Computed properties of AgMg2 (P63/mmc)

AgMg2 was built from AgZn2 (P63/mmc) by replacing Zn by Mg.

Method
We optimised the atoms and lattice with plane-wave r2SCAN in our DFT code, keeping the symmetry. For comparison we relaxed it with PBEsol (our DFT code), the machine-learned potential PET-OMAD-S and LDA (VASP).

Computing times, on virtual CPUs of a shared Intel Xeon (Granite Rapids) server
Method | k-points | One run
r2SCAN (our DFT code) | 7×7×4 | 1.7 min on 1 CPU
r2SCAN (VASP) | 7×7×4 | not given
PBEsol (our DFT code) | 7×7×4 | 92 s on 1 CPU
LDA (VASP) | 7×7×4 | not given
r2SCAN (our DFT code, second run) | 7×7×4 | 39 s on 1 CPU
PET-OMAD-S | n/a | under 1 s on 1 CPU
One run is the wall time to compute the 12-atom cell from scratch, at fixed geometry with those k-points, plus any analysis of its bands, orbitals and charges, which differs between methods.

A machine-learned potential finds that this structure, once disturbed, distorts and gains at least 270 meV per atom. The density of states is a broadened average over interpolated bands, and can be 20% or more from the value at the Fermi level itself.

Properties
Method | Formation energy (eV/atom) | Volume per atom (Å³) | Bulk modulus (GPa) | Density of states within 0.4 eV of E_F (states/eV per atom)
r2SCAN | 0.196 | 20.34 | n/a | 0.27
PBEsol | 0.169 | 20.05 | 36 | 0.32
PET-OMAD-S | 0.172 | 20.18 | 42 | n/a
LDA | 0.170 | 18.98 | n/a | 0.27

It has no band gap in r2SCAN.

Stability
At 0 K, r2SCAN finds it unstable, with imaginary vibration at the zone centre (down to 140i cm⁻¹). In r2SCAN it is unstable against its elements.

Structure
The crystal is hexagonal (P63/mmc). Its primitive cell in extended XYZ format, in Å:
12
Lattice="5.6659 0 0 -2.833 4.9068 0 0 0 8.7784" pbc="T T T"
Mg 0 0 0
Mg 0 0 4.389
Mg 0 1.699 6.584
Mg 4.195 0.849 2.195
Mg 1.471 0.849 2.195
Mg 1.362 4.057 6.584
Mg -1.362 4.057 6.584
Mg 2.833 3.208 2.195
Ag 0 3.271 0.474
Ag 2.833 1.636 4.864
Ag 2.833 1.636 8.304
Ag 0 3.271 3.915